Relaxed structures: BiInO3

In BiInO3, a fraction x of the O atoms was replaced by S. Every composition used one cell of 10 atoms with 6 of these sites, and the atoms and the lattice relaxed.

Bi2In2SO5 (P1), relaxed in PBEsol:
10
Lattice="3.3934 1.571 5.2829 -2.8111 1.4222 4.9913 0.1636 -3.5642 5.3309" pbc="T T T"
Bi 0.23 -0.326 2.378
In 0.579 0.018 5.671
S -0.949 -1.851 6.3
O 2.44 -0.4 6.484
O -0.415 1.717 6.472
O 1.516 1.196 8.854
O -1.558 -0.004 9.099
O 0.982 -2.235 9.279
In 0.375 -0.309 9.967
Bi 0.531 -0.662 13.522

Bi2In2S3O3 (P1), relaxed in PBEsol:
10
Lattice="2.855 1.867 5.6437 -3.343 1.9921 5.8935 -0.1373 -3.7477 5.733" pbc="T T T"
Bi 0.186 -0.279 2.647
In -0.59 0.486 6.242
S 1.711 -0.41 6.913
S -1.445 -1.814 7.024
O -1.237 1.936 7.617
O -2.301 0.155 9.858
S 0.376 -1.873 10.149
O 0.831 1.976 10.251
In -0.457 0.411 10.879
Bi -0.2 -0.032 14.77

Bi2In2S5O (P1), relaxed in PBEsol:
10
Lattice="3.7597 1.5893 5.965 -3.1044 1.3483 5.6616 0.1197 -4.1824 6.2342" pbc="T T T"
Bi 0.14 0.001 2.885
In 0.323 -0.785 6.63
S -0.516 1.514 6.983
S -1.168 -2.617 7.346
S 2.673 -0.69 7.623
O 1.297 -2.487 10.262
S -1.685 -0.455 10.279
S 1.85 1.226 10.564
In 0.617 -0.866 11.437
Bi 0.342 -1.065 15.295

BiInS3 (R-3), relaxed in PBEsol:
{"group": "R-3", "cell": {"a": 6.788, "c": 18.392}, "sites": [["Bi", "6c", 0, 0, 0.1451], ["In", "6c", 0, 0, 0.3489], ["S", "18f", 0.017, 0.3075, 0.2546]]}
